Relaxed structures: TiAl

In TiAl, one Ti atom in 16 was replaced by V, Mo or Pb. All runs used one cell of 32 atoms, in which the atoms and the lattice relaxed.

V substituting for Ti in TiAl (P4/mmm), 1 in 16, relaxed in r2SCAN:
{"group": "I4/mmm", "cell": {"a": 11.207, "c": 8.116}, "sites": [["Al", "16k", 0.125, 0.375, 0.25], ["Al", "16m", 0.1238, 0.1238, 0.2485], ["Ti", "2b", 0, 0, 0.5], ["Ti", "4c", 0, 0.5, 0], ["Ti", "8h", 0.2497, 0.2497, 0.5], ["Ti", "8i", 0, 0.2463, 0], ["Ti", "8j", 0, 0.249, 0.5], ["V", "2a", 0, 0, 0]]}

V substituting for Ti in TiAl (P4/mmm), 1 in 16, relaxed in PBEsol:
{"group": "I4/mmm", "cell": {"a": 11.142, "c": 8.068}, "sites": [["Al", "16k", 0.125, 0.375, 0.25], ["Al", "16m", 0.1238, 0.1238, 0.2483], ["Ti", "2b", 0, 0, 0.5], ["Ti", "4c", 0, 0.5, 0], ["Ti", "8h", 0.2496, 0.2496, 0.5], ["Ti", "8i", 0, 0.2463, 0], ["Ti", "8j", 0, 0.2488, 0.5], ["V", "2a", 0, 0, 0]]}

V substituting for Ti in TiAl (P4/mmm), 1 in 16, relaxed in r2SCAN+rVV10:
{"group": "I4/mmm", "cell": {"a": 11.186, "c": 8.101}, "sites": [["Al", "16k", 0.125, 0.375, 0.25], ["Al", "16m", 0.1238, 0.1238, 0.2485], ["Ti", "2b", 0, 0, 0.5], ["Ti", "4c", 0, 0.5, 0], ["Ti", "8h", 0.2497, 0.2497, 0.5], ["Ti", "8i", 0, 0.2463, 0], ["Ti", "8j", 0, 0.249, 0.5], ["V", "2a", 0, 0, 0]]}

Mo substituting for Ti in TiAl (P4/mmm), 1 in 16, relaxed in r2SCAN:
{"group": "I4/mmm", "cell": {"a": 11.214, "c": 8.126}, "sites": [["Al", "16k", 0.1249, 0.3751, 0.25], ["Al", "16m", 0.1242, 0.1242, 0.2496], ["Mo", "2a", 0, 0, 0], ["Ti", "2b", 0, 0, 0.5], ["Ti", "4c", 0, 0.5, 0], ["Ti", "8h", 0.25, 0.25, 0], ["Ti", "8i", 0, 0.2473, 0], ["Ti", "8j", 0, 0.2488, 0.5]]}

Mo substituting for Ti in TiAl (P4/mmm), 1 in 16, relaxed in PBEsol:
{"group": "I4/mmm", "cell": {"a": 11.147, "c": 8.081}, "sites": [["Al", "16k", 0.1249, 0.3751, 0.25], ["Al", "16m", 0.1243, 0.1243, 0.2495], ["Mo", "2a", 0, 0, 0], ["Ti", "2b", 0, 0, 0.5], ["Ti", "4c", 0, 0.5, 0], ["Ti", "8h", 0.25, 0.25, 0.5], ["Ti", "8i", 0, 0.2471, 0], ["Ti", "8j", 0, 0.2486, 0.5]]}

Mo substituting for Ti in TiAl (P4/mmm), 1 in 16, relaxed in r2SCAN+rVV10:
{"group": "I4/mmm", "cell": {"a": 11.192, "c": 8.111}, "sites": [["Al", "16k", 0.1249, 0.3751, 0.25], ["Al", "16m", 0.1242, 0.1242, 0.2497], ["Mo", "2a", 0, 0, 0], ["Ti", "2b", 0, 0, 0.5], ["Ti", "4c", 0, 0.5, 0], ["Ti", "8h", 0.25, 0.25, 0], ["Ti", "8i", 0, 0.2473, 0], ["Ti", "8j", 0, 0.2488, 0.5]]}

Pb substituting for Ti in TiAl (P4/mmm), 1 in 16, relaxed in r2SCAN:
{"group": "I4/mmm", "cell": {"a": 11.295, "c": 8.215}, "sites": [["Al", "16k", 0.1244, 0.3756, 0.25], ["Al", "16m", 0.1293, 0.1293, 0.2597], ["Pb", "2a", 0, 0, 0], ["Ti", "2b", 0, 0, 0.5], ["Ti", "4c", 0, 0.5, 0], ["Ti", "8h", 0.2481, 0.2481, 0], ["Ti", "8i", 0, 0.2467, 0], ["Ti", "8j", 0, 0.2489, 0.5]]}

Pb substituting for Ti in TiAl (P4/mmm), 1 in 16, relaxed in PBEsol:
{"group": "I4/mmm", "cell": {"a": 11.236, "c": 8.163}, "sites": [["Al", "16k", 0.1244, 0.3756, 0.25], ["Al", "16m", 0.129, 0.129, 0.2596], ["Pb", "2a", 0, 0, 0], ["Ti", "2b", 0, 0, 0.5], ["Ti", "4c", 0, 0.5, 0], ["Ti", "8h", 0.2482, 0.2482, 0], ["Ti", "8i", 0, 0.2471, 0], ["Ti", "8j", 0, 0.2491, 0.5]]}

Pb substituting for Ti in TiAl (P4/mmm), 1 in 16, relaxed in r2SCAN+rVV10:
{"group": "I4/mmm", "cell": {"a": 11.272, "c": 8.201}, "sites": [["Al", "16k", 0.1244, 0.3756, 0.25], ["Al", "16m", 0.1292, 0.1292, 0.2596], ["Pb", "2a", 0, 0, 0], ["Ti", "2b", 0, 0, 0.5], ["Ti", "4c", 0, 0.5, 0], ["Ti", "8h", 0.2481, 0.2481, 0], ["Ti", "8i", 0, 0.2467, 0], ["Ti", "8j", 0, 0.2489, 0.5]]}
